Relaxed structures: RuIr

In RuIr, every Ru atom was replaced by Co, Mo or Pt. Each began in the structure of RuIr, and the atoms and the lattice relaxed within its symmetry.

RuIr (P-3m1), relaxed in PBEsol (VASP):
{"group": "P-3m1", "cell": {"a": 2.71, "c": 8.627}, "sites": [["Ir", "2d", "1/3", "2/3", 0.1306], ["Ru", "2d", "1/3", "2/3", 0.62]]}

MoIr (P-3m1), unstable to distortion according to a learned potential, relaxed in PBEsol (VASP):
{"group": "P-3m1", "cell": {"a": 2.743, "c": 9.058}, "sites": [["Ir", "2d", "1/3", "2/3", 0.1274], ["Mo", "2d", "1/3", "2/3", 0.6358]]}

PtIr (P-3m1), relaxed in PBEsol (VASP):
{"group": "P-3m1", "cell": {"a": 2.727, "c": 9.093}, "sites": [["Ir", "2d", "1/3", "2/3", 0.1179], ["Pt", "2d", "1/3", "2/3", 0.6303]]}

MoIr (P-3m1), held on the lattice of RuIr, relaxed in PBEsol (VASP):
{"group": "P-3m1", "cell": {"a": 2.71, "c": 8.627}, "sites": [["Ir", "2d", "1/3", "2/3", 0.1263], ["Mo", "2d", "1/3", "2/3", 0.6333]]}
